H2TaNbO6 (C2/c)

This crystal was derived from Li2TaNbO6 (C2; itself made from LiNbO3 by substitution) by rearranging the Nb and Ta atoms into a pattern of space group C2/c, then replacing Li by H.

How was it computed?
PBE: plane-wave DFT (VASP), gave the structure
HSE06@PBE: hybrid DFT (GPAW), at the PBE geometry
MACE-MPA-0: machine-learned potential, relaxed for itself

Computing times, on virtual CPUs of a shared server
Method | k-points | One run
PBE (VASP) | 6×6×3 | not given
HSE06@PBE (GPAW) | 3×3×2 | 5.6 min on 6 CPUs
MACE-MPA-0 | n/a | under 1 s on 1 CPU
One run is the wall time to compute the 20-atom cell from scratch, at fixed geometry with those k-points, plus any analysis of its bands, orbitals and charges, which differs between methods.

An atom moved by 1.2 Å as the cell relaxed, so its bonds may not be those that it was built with. The cell's proportions changed by 53% as it relaxed. In PBE, the conduction edge lies off the points of symmetry and was only roughly located, which at times puts the electron mass 10% or more off.

What does the calculation predict?
Property | Method and value
Band gap (eV) | PBE gives 3.67, HSE06@PBE gives 5.67
Formation energy (eV/atom) | PBE gives −2.214, MACE-MPA-0 gives −2.333
Volume per atom (Å³) | PBE gives 13.01, MACE-MPA-0 gives 13.21
Bulk modulus (GPa) | MACE-MPA-0 gives 59
Harmonic-mean electron mass (m_e) | PBE gives 2.442
Harmonic-mean hole mass (m_e) | PBE gives 1.84

In PBE the gap is indirect; the valence edge is mainly O p; the conduction edge is mainly Nb d and Ta d.

What is known of its stability?
At 0 K, MACE-MPA-0 finds no imaginary vibration in a supercell of 80 atoms.

Where are the atoms?
Monoclinic, C2/c (No. 15), with a = 5.544 Å, b = 9.500 Å, c = 9.912 Å, β = 94.7°
H 8f (0.259, 0.045, 0.525)
O 8f (0.397, 0.267, 0.134), 8f (0.266, 0.029, 0.626), 8f (0.236, 0.052, 0.355)
Nb 4e (0, 0.614, 1/4)
Ta 4e (0, 0.071, 3/4)

Ta has 6 O at 1.98 to 2.04 Å; Nb has 6 O at 1.91 to 2.19 Å.